Tb2Co3Ga9 (Cmcm)

The starting structure is Materials Project mp-1193699.

VASP relaxed the atoms and the lattice in PBE, with PBE PAW potentials (Co, Ga_d, Tb_3), a 520 eV cutoff, Gaussian smearing of 0.1 eV and 4×4×3 k-points along the computed cell's own vectors. The spins are collinear and spin–orbit coupling is left out, so no moment has an orbital part. An atom's moment is the part within a sphere round it, so the atoms' moments needn't add up to the cell's.

Computing times, on virtual CPUs of a shared server
Method | k-points | Work | Runs | Total CPU time
PBE (VASP) | 4×4×3 | 1 cell of 28 atoms, relaxed | 4 | 5.5 h
A total includes any relaxation, mostly from another method's geometry, and further runs for band edges, spin states, other properties or references, whose cells and meshes can differ.

The 4f electrons of Tb are frozen in the core, as in Tb³⁺, so no computed moment includes theirs. By Hund's rules the free ion has 9 μB, from spin and orbit together, and a crystal's field can lower that. The PBE formation energy is against the pure elements, each relaxed by the same method, and has no fitted corrections. In a test on known compounds, such values lay typically 0.05 eV per atom from measured enthalpies, and over 0.18 in one case of ten. It doesn't show whether the crystal is stable against other compounds.

Property | Method and value
Net spin moment of the 28-atom cell, without the 4f electrons of Tb | PBE gives 0.00 μB
Formation energy | PBE gives −0.482 eV/atom
Volume | PBE gives 15.94 Å³ per atom

In PBE the state given has no atom with a moment of 0.1 μB or more, and no gap or one of under 0.1 eV. Its spins started with sizes of 2.5 μB on Co. The crystal was first relaxed from a start with parallel spins, and two other patterns of signs were then tried at that geometry. Both ended with much the same moments as the first. An order that wasn't tried may lie lower. The relaxation kept the symmetry of the atoms and their starting spins. Any distortions of under 0.02 Å were then averaged out.

The crystal is orthorhombic (Cmcm). Its 28-atom cell in JSON:
{"lattice_angstrom": [[6.3786, -3.7014, 0.0], [6.3786, 3.7014, 0.0], [0.0, 0.0, 9.4494]], "species": ["Co", "Co", "Co", "Co", "Co", "Co", "Ga", "Ga", "Ga", "Ga", "Ga", "Ga", "Ga", "Ga", "Ga", "Ga", "Ga", "Ga", "Ga", "Ga", "Ga", "Ga", "Ga", "Ga", "Tb", "Tb", "Tb", "Tb"], "fractional": [[0.0, 0.0, 0.0], [0.0, 0.0, 0.5], [0.3292, 0.3292, 0.0], [0.3292, 0.3292, 0.5], [0.6708, 0.6708, 0.0], [0.6708, 0.6708, 0.5], [0.9997, 0.3341, 0.9285], [0.3341, 0.9997, 0.0715], [0.9997, 0.3341, 0.5715], [0.3341, 0.9997, 0.4285], [0.0003, 0.6659, 0.0715], [0.6659, 0.0003, 0.9285], [0.0003, 0.6659, 0.4285], [0.6659, 0.0003, 0.5715], [0.3338, 0.6662, 0.9428], [0.6662, 0.3338, 0.0572], [0.3338, 0.6662, 0.5572], [0.6662, 0.3338, 0.4428], [0.8786, 0.1214, 0.75], [0.1214, 0.8786, 0.25], [0.3365, 0.45, 0.25], [0.45, 0.3365, 0.75], [0.6635, 0.55, 0.75], [0.55, 0.6635, 0.25], [0.9973, 0.3315, 0.25], [0.3315, 0.9973, 0.75], [0.0027, 0.6685, 0.75], [0.6685, 0.0027, 0.25]]}

Spin moments in μB, without the 4f electrons of Tb, in the same order of atoms:
PBE: 0.00 0.00 0.00 0.00 0.00 0.00 0.00 0.00 0.00 0.00 0.00 0.00 0.00 0.00 0.00 0.00 0.00 0.00 0.00 0.00 0.00 0.00 0.00 0.00 0.00 0.00 0.00 0.00